Relaxed structures: InTaO4

Shear strain was applied to InTaO4 between [010] and [100]. The strain is the decrease of the right angle between them, in hundredths of a radian. Indices refer to the conventional cell of the ordered crystal (Cmmm). On the tetragonal axes of the simpler crystal in which In and Ta aren't told apart, [010] is of the type <110> and [100] is of the type <110>. Only the atoms relaxed in the strained cells.

InTaO4 (Cmmm), relaxed in BLYP (SIESTA):
{"group": "Cmmm", "cell": {"a": 6.902, "b": 7.195, "c": 3.198}, "sites": [["In", "2a", 0, 0, 0], ["O", "4h", 0.2114, 0, 0.5], ["O", "4i", 0, 0.3223, 0], ["Ta", "2c", 0, 0.5, 0.5]]}

InTaO4 (Cmmm), +1.5% shear strain between [010] and [100], relaxed in r2SCAN (our DFT code):
{"group": "P2/m", "cell": {"a": 4.82, "b": 3.144, "c": 4.893, "beta": 91.9}, "sites": [["In", "1a", 0, 0, 0], ["O", "2m", 0.3156, 0, 0.6785], ["O", "2n", 0.2124, 0.5, 0.2085], ["Ta", "1h", 0.5, 0.5, 0.5]]}

InTaO4 (Cmmm), +1.5% shear strain between [010] and [100], relaxed in PBEsol (our DFT code):
{"group": "P2/m", "cell": {"a": 4.826, "b": 3.135, "c": 4.899, "beta": 91.92}, "sites": [["In", "1a", 0, 0, 0], ["O", "2m", 0.3159, 0, 0.6781], ["O", "2n", 0.2125, 0.5, 0.2084], ["Ta", "1h", 0.5, 0.5, 0.5]]}

InTaO4 (Cmmm), +1.5% shear strain between [010] and [100], relaxed in r2SCAN+D3(BJ)-ATM (our DFT code):
{"group": "P2/m", "cell": {"a": 4.811, "b": 3.142, "c": 4.883, "beta": 91.81}, "sites": [["In", "1a", 0, 0, 0], ["O", "2m", 0.3151, 0, 0.6787], ["O", "2n", 0.2125, 0.5, 0.2083], ["Ta", "1h", 0.5, 0.5, 0.5]]}

InTaO4 (Cmmm), +1.5% shear strain between [010] and [100], relaxed in BLYP (SIESTA):
{"group": "P2/m", "cell": {"a": 4.948, "b": 3.198, "c": 5.023, "beta": 92.39}, "sites": [["In", "1a", 0, 0, 0], ["O", "2m", 0.3197, 0, 0.6751], ["O", "2n", 0.2131, 0.5, 0.2098], ["Ta", "1h", 0.5, 0.5, 0.5]]}

InTaO4 (Cmmm), +3% shear strain between [010] and [100], relaxed in r2SCAN (our DFT code):
{"group": "P2/m", "cell": {"a": 4.784, "b": 3.144, "c": 4.93, "beta": 91.9}, "sites": [["In", "1a", 0, 0, 0], ["O", "2m", 0.3127, 0, 0.6757], ["O", "2n", 0.2144, 0.5, 0.2067], ["Ta", "1h", 0.5, 0.5, 0.5]]}

InTaO4 (Cmmm), +3% shear strain between [010] and [100], relaxed in PBEsol (our DFT code):
{"group": "P2/m", "cell": {"a": 4.79, "b": 3.135, "c": 4.936, "beta": 91.92}, "sites": [["In", "1a", 0, 0, 0], ["O", "2m", 0.3128, 0, 0.6752], ["O", "2n", 0.2146, 0.5, 0.2065], ["Ta", "1h", 0.5, 0.5, 0.5]]}

InTaO4 (Cmmm), +3% shear strain between [010] and [100], relaxed in r2SCAN+D3(BJ)-ATM (our DFT code):
{"group": "P2/m", "cell": {"a": 4.774, "b": 3.142, "c": 4.92, "beta": 91.81}, "sites": [["In", "1a", 0, 0, 0], ["O", "2m", 0.312, 0, 0.6758], ["O", "2n", 0.2146, 0.5, 0.2063], ["Ta", "1h", 0.5, 0.5, 0.5]]}

InTaO4 (Cmmm), +3% shear strain between [010] and [100], relaxed in BLYP (SIESTA):
{"group": "P2/m", "cell": {"a": 4.911, "b": 3.198, "c": 5.06, "beta": 92.39}, "sites": [["In", "1a", 0, 0, 0], ["O", "2m", 0.317, 0, 0.6725], ["O", "2n", 0.2147, 0.5, 0.2082], ["Ta", "1h", 0.5, 0.5, 0.5]]}

InTaO4 (Cmmm), +4.5% shear strain between [010] and [100], relaxed in r2SCAN (our DFT code):
{"group": "P2/m", "cell": {"a": 4.748, "b": 3.144, "c": 4.966, "beta": 91.9}, "sites": [["In", "1a", 0, 0, 0], ["O", "2m", 0.3098, 0, 0.673], ["O", "2n", 0.2163, 0.5, 0.205], ["Ta", "1h", 0.5, 0.5, 0.5]]}

InTaO4 (Cmmm), +4.5% shear strain between [010] and [100], relaxed in PBEsol (our DFT code):
{"group": "P2/m", "cell": {"a": 4.753, "b": 3.135, "c": 4.972, "beta": 91.92}, "sites": [["In", "1a", 0, 0, 0], ["O", "2m", 0.3099, 0, 0.6724], ["O", "2n", 0.2165, 0.5, 0.2048], ["Ta", "1h", 0.5, 0.5, 0.5]]}

InTaO4 (Cmmm), +4.5% shear strain between [010] and [100], relaxed in r2SCAN+D3(BJ)-ATM (our DFT code):
{"group": "P2/m", "cell": {"a": 4.738, "b": 3.142, "c": 4.956, "beta": 91.81}, "sites": [["In", "1a", 0, 0, 0], ["O", "2m", 0.309, 0, 0.673], ["O", "2n", 0.2167, 0.5, 0.2046], ["Ta", "1h", 0.5, 0.5, 0.5]]}

InTaO4 (Cmmm), +4.5% shear strain between [010] and [100], relaxed in BLYP (SIESTA):
{"group": "P2/m", "cell": {"a": 4.873, "b": 3.198, "c": 5.097, "beta": 92.39}, "sites": [["In", "1a", 0, 0, 0], ["O", "2m", 0.3144, 0, 0.6701], ["O", "2n", 0.2163, 0.5, 0.2069], ["Ta", "1h", 0.5, 0.5, 0.5]]}
